Relaxed structures: Cd2HgZn2Te5

In Cd2HgZn2Te5, every Cd atom was replaced by Mg, Sn or Pb. Each began in the structure of Cd2HgZn2Te5, and the atoms and the lattice relaxed within its symmetry.

Cd2HgZn2Te5 (R3m), relaxed in r2SCAN (VASP):
{"group": "R3m", "cell": {"a": 4.509, "c": 55.513}, "sites": [["Cd", "3a", 0, 0, 0.1036], ["Cd", "3a", 0, 0, 0.7003], ["Hg", "3a", 0, 0, 0.2974], ["Te", "3a", 0, 0, 0.1546], ["Te", "3a", 0, 0, 0.3482], ["Te", "3a", 0, 0, 0.55], ["Te", "3a", 0, 0, 0.7512], ["Te", "3a", 0, 0, 0.945], ["Zn", "3a", 0, 0, 0.5023], ["Zn", "3a", 0, 0, 0.8974]]}

Cd2HgZn2Te5 (R3m), relaxed in PBEsol (VASP):
{"group": "R3m", "cell": {"a": 4.472, "c": 54.984}, "sites": [["Cd", "3a", 0, 0, 0.2997], ["Cd", "3a", 0, 0, 0.8965], ["Hg", "3a", 0, 0, 0.7026], ["Te", "3a", 0, 0, 0.0549], ["Te", "3a", 0, 0, 0.2487], ["Te", "3a", 0, 0, 0.45], ["Te", "3a", 0, 0, 0.6517], ["Te", "3a", 0, 0, 0.8455], ["Zn", "3a", 0, 0, 0.1026], ["Zn", "3a", 0, 0, 0.4979]]}

Mg2HgZn2Te5 (R3m), relaxed in r2SCAN (VASP):
{"group": "R3m", "cell": {"a": 4.484, "c": 55.051}, "sites": [["Hg", "3a", 0, 0, 0.2984], ["Mg", "3a", 0, 0, 0.1026], ["Mg", "3a", 0, 0, 0.7005], ["Te", "3a", 0, 0, 0.1534], ["Te", "3a", 0, 0, 0.3497], ["Te", "3a", 0, 0, 0.5497], ["Te", "3a", 0, 0, 0.7513], ["Te", "3a", 0, 0, 0.9455], ["Zn", "3a", 0, 0, 0.5015], ["Zn", "3a", 0, 0, 0.8974]]}

Mg2HgZn2Te5 (R3m), relaxed in PBEsol (VASP):
{"group": "R3m", "cell": {"a": 4.456, "c": 54.769}, "sites": [["Hg", "3a", 0, 0, 0.298], ["Mg", "3a", 0, 0, 0.1029], ["Mg", "3a", 0, 0, 0.7003], ["Te", "3a", 0, 0, 0.1539], ["Te", "3a", 0, 0, 0.3491], ["Te", "3a", 0, 0, 0.5499], ["Te", "3a", 0, 0, 0.7512], ["Te", "3a", 0, 0, 0.9454], ["Zn", "3a", 0, 0, 0.5018], ["Zn", "3a", 0, 0, 0.8974]]}

Sn2HgZn2Te5 (R3m), unstable to distortion according to a learned potential, relaxed in PBEsol (VASP):
{"group": "R3m", "cell": {"a": 4.376, "c": 62.138}, "sites": [["Hg", "3a", 0, 0, 0.7081], ["Sn", "3a", 0, 0, 0.3029], ["Sn", "3a", 0, 0, 0.8906], ["Te", "3a", 0, 0, 0.0589], ["Te", "3a", 0, 0, 0.25], ["Te", "3a", 0, 0, 0.4477], ["Te", "3a", 0, 0, 0.6621], ["Te", "3a", 0, 0, 0.8371], ["Zn", "3a", 0, 0, 0.1018], ["Zn", "3a", 0, 0, 0.4907]]}

Pb2HgZn2Te5 (R3m), unstable to distortion according to a learned potential, relaxed in PBEsol (VASP):
{"group": "R3m", "cell": {"a": 4.436, "c": 62.079}, "sites": [["Hg", "3a", 0, 0, 0.7091], ["Pb", "3a", 0, 0, 0.3034], ["Pb", "3a", 0, 0, 0.8904], ["Te", "3a", 0, 0, 0.0587], ["Te", "3a", 0, 0, 0.2503], ["Te", "3a", 0, 0, 0.447], ["Te", "3a", 0, 0, 0.663], ["Te", "3a", 0, 0, 0.8361], ["Zn", "3a", 0, 0, 0.1018], ["Zn", "3a", 0, 0, 0.4902]]}

Pb2HgZn2Te5 (R3m), held on the lattice of Cd2HgZn2Te5, relaxed in r2SCAN (VASP):
{"group": "R3m", "cell": {"a": 4.509, "c": 55.537}, "sites": [["Hg", "3a", 0, 0, 0.7116], ["Pb", "3a", 0, 0, 0.303], ["Pb", "3a", 0, 0, 0.8893], ["Te", "3a", 0, 0, 0.058], ["Te", "3a", 0, 0, 0.2488], ["Te", "3a", 0, 0, 0.4462], ["Te", "3a", 0, 0, 0.6621], ["Te", "3a", 0, 0, 0.8341], ["Zn", "3a", 0, 0, 0.1041], ["Zn", "3a", 0, 0, 0.4927]]}

Pb2HgZn2Te5 (R3m), held on the lattice of Cd2HgZn2Te5, relaxed in PBEsol (VASP):
{"group": "R3m", "cell": {"a": 4.473, "c": 54.983}, "sites": [["Hg", "3a", 0, 0, 0.2881], ["Pb", "3a", 0, 0, 0.1113], ["Pb", "3a", 0, 0, 0.6972], ["Te", "3a", 0, 0, 0.1664], ["Te", "3a", 0, 0, 0.3379], ["Te", "3a", 0, 0, 0.5536], ["Te", "3a", 0, 0, 0.7516], ["Te", "3a", 0, 0, 0.9418], ["Zn", "3a", 0, 0, 0.5068], ["Zn", "3a", 0, 0, 0.8953]]}
